Computed properties of Cd2BeSTe2 (P3m1)

Cd2BeSTe2 was derived from Cd2ZnSTe2 (P3m1; itself made from CdTe by substitution) by replacing Zn by Be.

We optimised the atoms and lattice with plane-wave PBEsol in VASP, keeping the symmetry. For comparison we relaxed it with the machine-learned potential PET-OMat-S.

Computing times, on virtual CPUs of a shared server
Method | k-points | One run
PBEsol (VASP) | 10×10×4 | 3.3 min on 1 CPU
PET-OMat-S | n/a | under 1 s on 1 CPU
One run is the wall time to compute the 6-atom cell from scratch, at fixed geometry with those k-points, plus any analysis of its bands, orbitals and charges, which differs between methods.

Spin-orbit coupling is left out of the properties listed below, though the crystal holds Te. The formation energy's elemental references include the S8 molecule.

Property | PBEsol | PET-OMat-S
Band gap (eV) | 0.41 | n/a
Formation energy (eV/atom) | −0.384 | −0.429
Volume per atom (Å³) | 26.88 | 28.19
Bulk modulus (GPa) | n/a | 45
Harmonic-mean electron mass (m_e) | 0.109 | n/a
Harmonic-mean hole mass (m_e) | 0.23 | n/a

In PBEsol the gap is direct; the valence edge is mainly Te p; the conduction edge is mainly Cd s and S s.

At 0 K, PET-OMat-S finds no imaginary vibration in a supercell of 24 atoms.

The crystal is trigonal (P3m1). Its primitive cell in extended XYZ format, in Å:
6
Lattice="4.2124 0 0 -2.1062 3.6481 0 0 0 10.4947" pbc="T T T"
S 0 2.432 0.858
Be 2.106 1.216 7.021
Cd 0 0 0.044
Cd 0 2.432 3.353
Te 0 0 7.73
Te 2.106 1.216 4.606

Be has 4 Te at 2.41 to 2.53 Å.